Relaxed structures: Pt2Ni2SiGe3

One point defect at a time was put into Pt2Ni2SiGe3: Ge-on-Ni antisite (next to 4 Ge, 4 Pt and 2 Si); Pt vacancy (next to 4 Ge, 4 Ni and 2 Si). The perfect cell has 32 atoms. Its lattice was held, and the atoms relaxed.

A neutral Ge-on-Ni antisite (next to 4 Ge, 4 Pt and 2 Si) in Pt2Ni2SiGe3 (Pm), 32-atom cell, relaxed in r2SCAN:
32
Lattice="-5.4534 0 5.9596 5.5038 0 6.0059 5.4786 7.1531 0.0231" pbc="T T T"
Pt 2.856 5.365 1.685
Pt 2.766 1.758 1.831
Ge 1.005 0.073 2.518
Ge 1.037 3.59 2.463
Ge -0.978 1.787 3.488
Ge 4.5 1.79 3.512
Ge 4.128 5.365 3.777
Ni 2.793 0.014 4.161
Ni -2.722 0.133 4.185
Ni 2.757 3.444 4.208
Pt 0.029 3.582 4.898
Pt 5.48 3.613 4.913
Pt 5.48 7.117 4.913
Ge 1.926 5.365 5.39
Ge 7.272 5.365 5.409
Ge 1.736 1.762 5.485
Si 3.664 0.124 6.374
Si -1.814 3.453 6.351
Si -1.654 0.017 6.514
Si 3.824 3.56 6.537
Ni -0.017 1.729 7.127
Ni 5.462 1.847 7.15
Ge -0.006 5.365 7.183
Ni 5.559 5.365 7.151
Pt 2.791 1.818 7.814
Pt 2.905 5.365 7.755
Ge 1.031 3.504 8.501
Ge 6.541 7.139 8.469
Ge 4.523 5.365 9.518
Ni 2.818 3.562 10.144
Pt 5.533 7.148 10.904
Ge 1.762 1.815 11.467

A neutral Ge-on-Ni antisite (next to 4 Ge, 4 Pt and 2 Si) in Pt2Ni2SiGe3 (Pm), 32-atom cell, relaxed in PBEsol:
32
Lattice="-5.4308 0 5.9026 5.4819 0 5.9493 5.4563 7.1481 0.0233" pbc="T T T"
Pt 2.802 5.361 1.731
Pt 2.738 1.754 1.836
Ge 1 3.58 2.418
Ge 0.994 0.054 2.487
Ge -0.969 1.796 3.474
Ge 4.487 1.778 3.498
Ge 4.219 5.361 3.728
Ni 2.791 0.013 4.117
Ni -2.695 0.101 4.082
Ni 2.761 3.473 4.105
Pt 0.035 3.598 4.877
Pt 5.485 3.582 4.894
Pt 5.485 7.14 4.894
Ge 1.949 5.361 5.306
Ge 1.756 1.795 5.413
Ge 7.254 5.361 5.368
Si 3.636 0.12 6.345
Si -1.82 3.454 6.321
Si -1.645 0.016 6.47
Si 3.811 3.558 6.493
Ni -0.03 1.767 7.049
Ni 5.426 1.807 7.072
Ge -0.037 5.361 7.054
Ni 5.5 5.361 7.064
Pt 2.85 5.361 7.701
Pt 2.764 1.82 7.762
Ge 1.019 3.52 8.413
Ge 6.482 7.142 8.368
Ge 4.499 5.361 9.432
Ni 2.816 3.561 10.043
Pt 5.517 7.124 10.826
Ge 1.781 1.779 11.339

A neutral Pt vacancy (next to 4 Ge, 4 Ni and 2 Si) in Pt2Ni2SiGe3 (Pm), 32-atom cell, relaxed in r2SCAN:
31
Lattice="-5.4534 0 5.9596 5.5038 0 6.0059 5.4786 7.1531 0.0231" pbc="T T T"
Pt 2.804 1.938 1.779
Ge 1.069 3.659 2.443
Ge 1.022 0.024 2.468
Ge 4.228 5.365 3.342
Ge -0.996 1.775 3.52
Ge 4.483 1.802 3.543
Ni -2.704 0.021 4.173
Ni 2.775 3.556 4.196
Ni 8.233 7.146 4.174
Pt 0.014 3.581 4.901
Pt 5.477 3.683 4.899
Pt 5.477 7.046 4.899
Ge 1.745 1.75 5.448
Ge 1.795 5.365 5.432
Ge 7.348 5.365 5.693
Si -1.696 0.058 6.485
Si 3.782 3.519 6.508
Si -1.684 3.762 6.505
Si 9.274 6.968 6.551
Ni -0.063 5.365 7.139
Ni 0.038 1.738 7.157
Ni 5.517 1.839 7.18
Ni 5.493 5.365 7.197
Pt 2.783 5.365 7.75
Pt 2.829 1.639 7.762
Ge 6.573 7.071 8.449
Ge 1.047 3.553 8.451
Ge 4.454 5.365 9.505
Ni 2.78 3.584 10.133
Pt 5.518 7.149 10.907
Ge 1.77 1.826 11.431

A neutral Pt vacancy (next to 4 Ge, 4 Ni and 2 Si) in Pt2Ni2SiGe3 (Pm), 32-atom cell, relaxed in PBEsol:
31
Lattice="-5.4308 0 5.9026 5.4819 0 5.9493 5.4563 7.1481 0.0233" pbc="T T T"
Pt 2.776 1.917 1.784
Ge 1 0.023 2.426
Ge 1.063 3.669 2.408
Ge 4.181 5.361 3.285
Ge -0.983 1.774 3.507
Ge 4.473 1.801 3.53
Ni -2.686 0.035 4.123
Ni 2.77 3.539 4.147
Ni 8.213 7.135 4.113
Pt 0.033 3.574 4.872
Pt 5.463 3.708 4.856
Pt 5.463 7.015 4.856
Ge 1.745 1.731 5.384
Ge 1.806 5.361 5.364
Ge 7.333 5.361 5.635
Si -1.688 0.053 6.44
Si 3.768 3.521 6.464
Si -1.675 3.748 6.472
Si 9.238 6.974 6.519
Ni 0.021 1.733 7.073
Ni 5.477 1.841 7.096
Ni -0.048 5.361 7.053
Ni 5.442 5.361 7.115
Pt 2.802 1.657 7.71
Pt 2.758 5.361 7.695
Ge 1.026 3.551 8.352
Ge 6.545 7.053 8.357
Ge 4.442 5.361 9.438
Ni 2.782 3.587 10.016
Pt 0.058 0 10.798
Ge 1.771 1.843 11.31
